Orthorhombic Mo3Ru3AgAl from first principles

The starting structure is that of Mo3Al (Pm-3n), with 1/2 of the Al replaced by Ag and 1/2 of the Mo replaced by Ru in one ordered arrangement.

r2SCAN: meta-GGA DFT (our DFT code), gave the structure
HSE06: hybrid DFT (our DFT code), relaxed for itself
PBEsol: plane-wave DFT (our DFT code), relaxed for itself
MACE-MPA-0: machine-learned potential, relaxed for itself

Computing times, on virtual CPUs of a shared AMD EPYC server
Method | k-points | One run
r2SCAN (our DFT code) | 8×8×8 | 2.7 min on 1 CPU
r2SCAN (VASP) | 8×8×8 | not given
PBEsol (our DFT code) | 8×8×8 | 92 s on 1 CPU
r2SCAN+rVV10 (our DFT code) | 8×8×8 | 2.9 min on 2 CPUs
HSE06 (our DFT code) | 7×7×7 | 1.8 min on 6 CPUs
MACE-MPA-0 | n/a | under 1 s on 1 CPU
One run is the wall time to compute the 8-atom cell from scratch, at fixed geometry with those k-points, plus any analysis of its bands, orbitals and charges, which differs between methods.

HSE06 tends to make a metal's bands too wide and its moments too large, so a GGA is often nearer to measurement. The density of states is a broadened average over interpolated bands, and can be 20% or more from the value at the Fermi level itself. The k-mesh alone can make changes of about 3% in the density of states, so its trend here is hardly resolved.

data_Mo3Ru3AgAl
_symmetry_space_group_name_H-M 'Pmm2'
_symmetry_Int_Tables_number 25
_cell_length_a 4.89
_cell_length_b 4.998
_cell_length_c 4.873
_cell_angle_alpha 90
_cell_angle_beta 90
_cell_angle_gamma 90
loop_
_atom_site_label
_atom_site_fract_x
_atom_site_fract_y
_atom_site_fract_z
Al1 0.5 0.5 0.5295
Mo1 0.259 0 0.4905
Mo2 0 0.5 0.2327
Ru1 0.5 0.256 0.0269
Ru2 0 0.5 0.718
Ag1 0 0 0.985

Property | r2SCAN | HSE06 | PBEsol | MACE-MPA-0
Formation energy (eV/atom) | 0.171 | 0.193 | 0.171 | 0.143
Volume per atom (Å³) | 14.89 | 14.66 | 14.65 | 14.96
Bulk modulus (GPa) | n/a | n/a | 240 | n/a
Density of states at E_F (states/eV per atom) | 0.91 | 0.65 | 0.96 | n/a

It has no band gap in r2SCAN, and the states at the Fermi level are mainly Ru d and Mo d. It has none in HSE06 either.

At 0 K, PBEsol finds no imaginary vibration at the zone centre, though MACE-MPA-0 finds it unstable against strain. In r2SCAN it is unstable against its elements.